Relaxed structures: KNbO3

Biaxial strain was applied to KNbO3 in the (11-20) plane. Positive strain is tensile. The atoms and the rest of the lattice relaxed, so that the only stress is the imposed one.

KNbO3 (R3m), relaxed in AM05 (VASP):
{"group": "R3m", "cell": {"a": 5.712, "c": 7.021}, "sites": [["K", "3a", 0, 0, 0.0004], ["Nb", "3a", 0, 0, 0.4894], ["O", "9b", 0.0012, 0.5006, 0.0168]]}

KNbO3 (R3m), -2% biaxial strain in the (11-20) plane, relaxed in r2SCAN (our DFT code):
{"group": "Cm", "cell": {"a": 5.582, "b": 5.763, "c": 3.941, "beta": 90.22}, "sites": [["K", "2a", 0.0007, 0, 0.9922], ["Nb", "2a", 0.4871, 0, 0.4926], ["O", "2a", 0.0199, 0.5, 0.9918], ["O", "4b", 0.2662, 0.2471, 0.4916]]}

KNbO3 (R3m), -2% biaxial strain in the (11-20) plane, relaxed in PBEsol (our DFT code):
{"group": "Cm", "cell": {"a": 5.555, "b": 5.745, "c": 3.924, "beta": 90.15}, "sites": [["K", "2a", 0.0011, 0, 0.9921], ["Nb", "2a", 0.4889, 0, 0.4923], ["O", "2a", 0.0201, 0.5, 0.9919], ["O", "4b", 0.2651, 0.248, 0.4918]]}

KNbO3 (R3m), -2% biaxial strain in the (11-20) plane, relaxed in AM05 (VASP):
{"group": "Cm", "cell": {"a": 5.612, "b": 5.8, "c": 3.963, "beta": 90.2}, "sites": [["K", "2a", 0.0006, 0, 0.9922], ["Nb", "2a", 0.4881, 0, 0.4926], ["O", "2a", 0.0205, 0.5, 0.9919], ["O", "4b", 0.2655, 0.2478, 0.4916]]}

KNbO3 (R3m), -2% biaxial strain in the (11-20) plane, relaxed in r2SCAN+D3(BJ) (our DFT code):
{"group": "Cm", "cell": {"a": 5.559, "b": 5.743, "c": 3.927, "beta": 90.18}, "sites": [["K", "2a", 0.0013, 0, 0.9921], ["Nb", "2a", 0.4882, 0, 0.4925], ["O", "2a", 0.0198, 0.5, 0.9919], ["O", "4b", 0.2654, 0.2478, 0.4917]]}

KNbO3 (R3m), -1% biaxial strain in the (11-20) plane, relaxed in r2SCAN (our DFT code):
{"group": "Cm", "cell": {"a": 5.639, "b": 5.719, "c": 3.982, "beta": 90.22}, "sites": [["K", "2a", 0.0007, 0, 0.997], ["Nb", "2a", 0.4879, 0, 0.5061], ["O", "2a", 0.0177, 0.5, 0.9848], ["O", "4b", 0.2669, 0.2478, 0.486]]}

KNbO3 (R3m), -1% biaxial strain in the (11-20) plane, relaxed in PBEsol (our DFT code):
{"group": "Cm", "cell": {"a": 5.612, "b": 5.701, "c": 3.964, "beta": 90.15}, "sites": [["K", "2a", 0.001, 0, 0.996], ["Nb", "2a", 0.4897, 0, 0.5027], ["O", "2a", 0.0177, 0.5, 0.9871], ["O", "4b", 0.2659, 0.2487, 0.487]]}

KNbO3 (R3m), -1% biaxial strain in the (11-20) plane, relaxed in AM05 (VASP):
{"group": "Cm", "cell": {"a": 5.669, "b": 5.754, "c": 4.004, "beta": 90.2}, "sites": [["K", "2a", 0.0005, 0, 0.9967], ["Nb", "2a", 0.4889, 0, 0.5043], ["O", "2a", 0.018, 0.5, 0.9863], ["O", "4b", 0.2663, 0.2486, 0.4863]]}

KNbO3 (R3m), -1% biaxial strain in the (11-20) plane, relaxed in r2SCAN+D3(BJ) (our DFT code):
{"group": "Cm", "cell": {"a": 5.616, "b": 5.7, "c": 3.967, "beta": 90.18}, "sites": [["K", "2a", 0.0012, 0, 0.9961], ["Nb", "2a", 0.4889, 0, 0.5038], ["O", "2a", 0.0176, 0.5, 0.9864], ["O", "4b", 0.2662, 0.2484, 0.4868]]}

KNbO3 (R3m), +1% biaxial strain in the (11-20) plane, relaxed in r2SCAN (our DFT code):
{"group": "Cm", "cell": {"a": 5.753, "b": 5.646, "c": 4.062, "beta": 90.22}, "sites": [["K", "2a", 0.0002, 0, 0.0016], ["Nb", "2a", 0.488, 0, 0.516], ["O", "2a", 0.0148, 0.5, 0.9769], ["O", "4b", 0.2685, 0.2487, 0.4827]]}

KNbO3 (R3m), +1% biaxial strain in the (11-20) plane, relaxed in PBEsol (our DFT code):
{"group": "Cm", "cell": {"a": 5.725, "b": 5.621, "c": 4.045, "beta": 90.15}, "sites": [["K", "2a", 0.0008, 0, 0.0014], ["Nb", "2a", 0.4904, 0, 0.5143], ["O", "2a", 0.0145, 0.5, 0.9789], ["O", "4b", 0.2672, 0.2497, 0.4826]]}

KNbO3 (R3m), +1% biaxial strain in the (11-20) plane, relaxed in AM05 (VASP):
{"group": "Cm", "cell": {"a": 5.784, "b": 5.675, "c": 4.085, "beta": 90.2}, "sites": [["K", "2a", 0.0001, 0, 0.002], ["Nb", "2a", 0.4894, 0, 0.5149], ["O", "2a", 0.0148, 0.5, 0.9782], ["O", "4b", 0.2679, 0.2496, 0.4824]]}

KNbO3 (R3m), +1% biaxial strain in the (11-20) plane, relaxed in r2SCAN+D3(BJ) (our DFT code):
{"group": "Cm", "cell": {"a": 5.729, "b": 5.624, "c": 4.047, "beta": 90.18}, "sites": [["K", "2a", 0.001, 0, 0.0011], ["Nb", "2a", 0.4894, 0, 0.5151], ["O", "2a", 0.0145, 0.5, 0.9783], ["O", "4b", 0.2676, 0.2493, 0.4827]]}

KNbO3 (R3m), +2% biaxial strain in the (11-20) plane, relaxed in r2SCAN (our DFT code):
{"group": "Cm", "cell": {"a": 5.809, "b": 5.616, "c": 4.102, "beta": 90.22}, "sites": [["K", "2a", 0.4998, 0.5, 0.0037], ["Nb", "2a", 0.4875, 0, 0.5194], ["O", "2a", 0.0139, 0.5, 0.9731], ["O", "4b", 0.2695, 0.249, 0.4819]]}

KNbO3 (R3m), +2% biaxial strain in the (11-20) plane, relaxed in PBEsol (our DFT code):
{"group": "Cm", "cell": {"a": 5.782, "b": 5.588, "c": 4.085, "beta": 90.15}, "sites": [["K", "2a", 0.0003, 0, 0.0036], ["Nb", "2a", 0.49, 0, 0.5178], ["O", "2a", 0.0135, 0.5, 0.9751], ["O", "4b", 0.2681, 0.2499, 0.4817]]}

KNbO3 (R3m), +2% biaxial strain in the (11-20) plane, relaxed in AM05 (VASP):
{"group": "Cm", "cell": {"a": 5.841, "b": 5.644, "c": 4.125, "beta": 90.2}, "sites": [["K", "2a", 0.4996, 0.5, 0.0042], ["Nb", "2a", 0.4889, 0, 0.5183], ["O", "2a", 0.0139, 0.5, 0.9745], ["O", "4b", 0.2689, 0.2499, 0.4815]]}

KNbO3 (R3m), +2% biaxial strain in the (11-20) plane, relaxed in r2SCAN+D3(BJ) (our DFT code):
{"group": "Cm", "cell": {"a": 5.786, "b": 5.593, "c": 4.087, "beta": 90.18}, "sites": [["K", "2a", 0.0006, 0, 0.0031], ["Nb", "2a", 0.4889, 0, 0.5186], ["O", "2a", 0.0136, 0.5, 0.9746], ["O", "4b", 0.2685, 0.2496, 0.4818]]}

KNbO3 (R3m), +2% biaxial strain in the (11-20) plane, other dimensions held, relaxed in r2SCAN (our DFT code):
{"group": "Cm", "cell": {"a": 5.809, "b": 5.68, "c": 4.102, "beta": 90.22}, "sites": [["K", "2a", 0.4988, 0.5, 0.0033], ["Nb", "2a", 0.4856, 0, 0.5187], ["O", "2a", 0.0148, 0.5, 0.973], ["O", "4b", 0.2704, 0.2476, 0.4825]]}

KNbO3 (R3m), +2% biaxial strain in the (11-20) plane, other dimensions held, relaxed in PBEsol (our DFT code):
{"group": "Cm", "cell": {"a": 5.782, "b": 5.658, "c": 4.085, "beta": 90.15}, "sites": [["K", "2a", 0.4991, 0.5, 0.0031], ["Nb", "2a", 0.4877, 0, 0.5169], ["O", "2a", 0.0147, 0.5, 0.975], ["O", "4b", 0.2693, 0.2485, 0.4824]]}

KNbO3 (R3m), +2% biaxial strain in the (11-20) plane, other dimensions held, relaxed in AM05 (VASP):
{"group": "Cm", "cell": {"a": 5.841, "b": 5.712, "c": 4.125, "beta": 90.2}, "sites": [["K", "2a", 0.4984, 0.5, 0.0037], ["Nb", "2a", 0.4868, 0, 0.5175], ["O", "2a", 0.015, 0.5, 0.9743], ["O", "4b", 0.2699, 0.2484, 0.4822]]}

KNbO3 (R3m), +2% biaxial strain in the (11-20) plane, other dimensions held, relaxed in r2SCAN+D3(BJ) (our DFT code):
{"group": "Cm", "cell": {"a": 5.786, "b": 5.66, "c": 4.087, "beta": 90.18}, "sites": [["K", "2a", 0.4995, 0.5, 0.0027], ["Nb", "2a", 0.4868, 0, 0.5177], ["O", "2a", 0.0147, 0.5, 0.9745], ["O", "4b", 0.2696, 0.2482, 0.4825]]}
